Computed properties of Al4GaNAs4 (I-4)

This crystal was built from In4GaNAs4 (I-4; itself made from InAs by substitution) by replacing In by Al.

r2SCAN: meta-GGA DFT (our DFT code), gave the structure
HSE06: hybrid DFT (our DFT code), relaxed for itself
PBEsol: plane-wave DFT (our DFT code), relaxed for itself

Computing times, on virtual CPUs of a shared AMD EPYC server
Method | k-points | One run
r2SCAN (our DFT code) | 6×6×6 | 67 s on 1 CPU
PBEsol (our DFT code) | 6×6×6 | 44 s on 1 CPU
LAK (VASP) | 6×6×6 | not given
MVS (VASP) | 6×6×6 | not given
r2SCANh (our DFT code) | 3×3×3 | 73 s on 1 CPU
HSE06 (our DFT code) | 6×6×6 | 65 s on 6 CPUs
One run is the wall time to compute the 10-atom cell from scratch, at fixed geometry with those k-points, plus any analysis of its bands, orbitals and charges, which differs between methods. Semilocal runs correct the energies, forces and stresses of r2SCANh (our DFT code) for a coarse k-mesh, and a single run's time leaves them out.

The crystal is tetragonal (I-4). Its primitive cell in JSON:
{"lattice_angstrom": [[-4.2544, 4.2544, 2.7003], [4.2544, -4.2544, 2.7003], [4.2544, 4.2544, -2.7003]], "species": ["N", "Ga", "As", "As", "As", "As", "Al", "Al", "Al", "Al"], "fractional": [[0.5, 0.5, 0.0], [0.25, 0.75, 0.5], [0.8932, 0.7092, 0.6074], [0.7142, 0.1068, 0.816], [0.2908, 0.8982, 0.184], [0.1018, 0.2858, 0.3926], [0.787, 0.5329, 0.9132], [0.6197, 0.8738, 0.0868], [0.4671, 0.3803, 0.2541], [0.1262, 0.213, 0.7459]]}

Band gap (eV): r2SCAN gives 1.67, HSE06 gives 1.93, PBEsol gives 1.21
Formation energy (eV/atom): r2SCAN gives −0.675, HSE06 gives −0.647, PBEsol gives −0.519
Volume per atom (Å³): r2SCAN gives 19.55, HSE06 gives 19.56, PBEsol gives 19.50
Bulk modulus (GPa): PBEsol gives 88

In r2SCAN the valence edge is mainly As p.

At 0 K, r2SCAN finds no imaginary vibration at the zone centre.